SnHf2SiO8 (Pmmm)

SnHf2SiO8 was modelled from SnGe2SiO8 (Immm; itself made from SiO2 by substitution) by replacing Ge by Hf, then rearranging the Si and Hf atoms into a pattern of space group Pmmm.

The geometry is from PBEsol (VASP, 520 eV cutoff) under symmetry constraints. Single-point runs followed with the hybrid HSE06@PBE (GPAW). Values from the machine-learned potential SevenNet-l3i5 follow a separate relaxation.

Computing times, on virtual CPUs of a shared server
Method | k-points | One run
PBEsol (VASP) | 4×4×4 | not given
mBJ (VASP) | 4×4×4 | not given
HSE06@PBE (GPAW) | 2×2×2 | 6.3 min on 6 CPUs
SevenNet-l3i5 | n/a | 1.6 s on 1 CPU
One run is the wall time to compute the 24-atom cell from scratch, at fixed geometry with those k-points, plus any analysis of its bands, orbitals and charges, which differs between methods.

A machine-learned potential finds that this structure, once disturbed, distorts and gains at least 33 meV per atom.

The crystal is orthorhombic (Pmmm). Its primitive cell in POSCAR format:
SnHf2SiO8
1.0
0 0 -6.1763
0 -6.59 0
-6.6642 0 0
O Hf Si Sn
16 4 2 2
Direct
0.747 0.2805 0
0.2511 0.8039 0.5
0 0 0.8229
0.5 0.5 0.3027
0.747 0.7195 0
0.2511 0.1961 0.5
0 0 0.1771
0.5 0.5 0.6973
0.7489 0.8039 0.5
0.253 0.2805 0
0 0.5 0.3011
0.5 0 0.8244
0.7489 0.1961 0.5
0.253 0.7195 0
0.5 0 0.1756
0 0.5 0.6989
0 0 0.5
0.5 0.5 0
0.2515 0.5 0.5
0.7485 0.5 0.5
0.7538 0 0
0.2462 0 0
0 0.5 0
0.5 0 0.5

Band gap (eV): PBEsol gives 2.20, HSE06@PBE gives 4.13
Formation energy (eV/atom): PBEsol gives −2.796, SevenNet-l3i5 gives −2.667
Volume per atom (Å³): PBEsol gives 11.30, SevenNet-l3i5 gives 11.61
Harmonic-mean electron mass (m_e): PBEsol gives 0.380

In PBEsol the gap is direct in this ordered cell; the valence edge is mainly O p.

At 0 K, SevenNet-l3i5 finds it unstable, with imaginary vibration at the zone centre (down to 92i cm⁻¹). In PBEsol another ordering, of space group Immm, lies 78 meV/atom lower.